Relaxed structures: KTaO3

In KTaO3, one K atom in 8 was replaced by Cd, Cs or Pb. All runs used one cell of 40 atoms, in which the atoms and the lattice relaxed.

Cd substituting for K in KTaO3 (Pm-3m), 1 in 8, relaxed in r2SCAN (VASP):
{"group": "Pm-3m", "cell": {"a": 7.987}, "sites": [["Cd", "1a", 0, 0, 0], ["K", "1b", 0.5, 0.5, 0.5], ["K", "3c", 0, 0.5, 0.5], ["K", "3d", 0, 0, 0.5], ["O", "12i", 0, 0.2449, 0.2449], ["O", "12j", 0.2488, 0.2488, 0.5], ["Ta", "8g", 0.2501, 0.2501, 0.2501]]}

Cd substituting for K in KTaO3 (Pm-3m), 1 in 8, relaxed in PBEsol (VASP):
{"group": "Pm-3m", "cell": {"a": 7.974}, "sites": [["Cd", "1a", 0, 0, 0], ["K", "1b", 0.5, 0.5, 0.5], ["K", "3c", 0, 0.5, 0.5], ["K", "3d", 0, 0, 0.5], ["O", "12i", 0, 0.245, 0.245], ["O", "12j", 0.2488, 0.2488, 0.5], ["Ta", "8g", 0.2501, 0.2501, 0.2501]]}

Cs substituting for K in KTaO3 (Pm-3m), 1 in 8, relaxed in r2SCAN (VASP):
{"group": "Pm-3m", "cell": {"a": 8.022}, "sites": [["Cs", "1a", 0, 0, 0], ["K", "1b", 0.5, 0.5, 0.5], ["K", "3c", 0, 0.5, 0.5], ["K", "3d", 0, 0, 0.5], ["O", "12i", 0, 0.2548, 0.2548], ["O", "12j", 0.2518, 0.2518, 0.5], ["Ta", "8g", 0.2515, 0.2515, 0.2515]]}

Cs substituting for K in KTaO3 (Pm-3m), 1 in 8, relaxed in PBEsol (VASP):
{"group": "Pm-3m", "cell": {"a": 8.007}, "sites": [["Cs", "1a", 0, 0, 0], ["K", "1b", 0.5, 0.5, 0.5], ["K", "3c", 0, 0.5, 0.5], ["K", "3d", 0, 0, 0.5], ["O", "12i", 0, 0.2545, 0.2545], ["O", "12j", 0.2516, 0.2516, 0.5], ["Ta", "8g", 0.2513, 0.2513, 0.2513]]}

Pb substituting for K in KTaO3 (Pm-3m), 1 in 8, relaxed in r2SCAN (VASP):
{"group": "Pm-3m", "cell": {"a": 8.006}, "sites": [["K", "1b", 0.5, 0.5, 0.5], ["K", "3c", 0, 0.5, 0.5], ["K", "3d", 0, 0, 0.5], ["O", "12i", 0, 0.2475, 0.2475], ["O", "12j", 0.2497, 0.2497, 0.5], ["Pb", "1a", 0, 0, 0], ["Ta", "8g", 0.2511, 0.2511, 0.2511]]}

Pb substituting for K in KTaO3 (Pm-3m), 1 in 8, relaxed in PBEsol (VASP):
{"group": "Pm-3m", "cell": {"a": 7.991}, "sites": [["K", "1b", 0.5, 0.5, 0.5], ["K", "3c", 0, 0.5, 0.5], ["K", "3d", 0, 0, 0.5], ["O", "12i", 0, 0.2474, 0.2474], ["O", "12j", 0.2497, 0.2497, 0.5], ["Pb", "1a", 0, 0, 0], ["Ta", "8g", 0.2509, 0.2509, 0.2509]]}
